CsYSe2 (R3m)

This crystal was built from CsScSe2 (R3m) by replacing Sc by Y.

VASP relaxed the cell in HSE06, with PBE PAW potentials (Se, Y_sv, Cs_sv), a 450 eV cutoff, Gaussian smearing of 0.02 eV, 25% exact exchange screened at 0.2 1/Å, and energies, forces and stresses corrected to twice the k-points along each axis by r2SCAN's change. That geometry also served for RPA@r2SCAN (VASP). A copy was also relaxed with r2SCAN (VASP).

Computing times, on virtual CPUs of a shared Intel Xeon server
Method | k-points | One run
HSE06 (VASP) | 5×5×5 | 8.4 min on 12 CPUs
r2SCAN (VASP) | 9×9×9 | 3.3 min on 1 CPU
SCAN (VASP) | 9×9×9 | 5.4 min on 1 CPU
DSH (VASP) | 5×5×5 | 11 min on 8 CPUs
RPA@r2SCAN (VASP) | n/a | 61 min on 16 CPUs
One run is the wall time to compute the 4-atom cell from scratch, at fixed geometry with those k-points, plus any analysis of its bands, orbitals and charges, which differs between methods. One run of DSH (VASP) leaves out the run for its permittivity. Semilocal runs correct the energies, forces and stresses of HSE06 (VASP) for a coarse k-mesh, and a single run's time leaves them out. The RPA's time for a cell covers about twenty starts of its program, on the primitive cell and several k-meshes, which count as one run.

The RPA's numerical error is about 5 meV per atom in a crystal with a clear gap and 15 in one without, or at times three times that, so it doesn't resolve smaller differences.

data_CsYSe2
_symmetry_space_group_name_H-M 'R3m'
_symmetry_Int_Tables_number 160
_cell_length_a 4.23
_cell_length_b 4.23
_cell_length_c 25.218
_cell_angle_alpha 90
_cell_angle_beta 90
_cell_angle_gamma 120
loop_
_atom_site_label
_atom_site_fract_x
_atom_site_fract_y
_atom_site_fract_z
Y1 0 0 0.1684
Se1 0 0 0.5633
Se2 0 0 0.7735
Cs1 0 0 0.9997

Cs has 6 Se at 3.57 to 3.64 Å; Y has 6 Se at 2.89 Å.

Method | Band gap (eV) | Formation energy (eV/atom) | Volume per atom (Å³) | Harmonic-mean electron mass (m_e)
HSE06 | 2.84 | −1.946 | 32.57 | n/a
r2SCAN | 2.37 | −2.022 | 32.72 | 0.538
RPA@r2SCAN | n/a | −2.020 | n/a | n/a

In HSE06 the gap is indirect; the valence edge is mainly Se p.

At 0 K, PBEsol in the program Quantum ESPRESSO finds no imaginary vibration at the zone centre.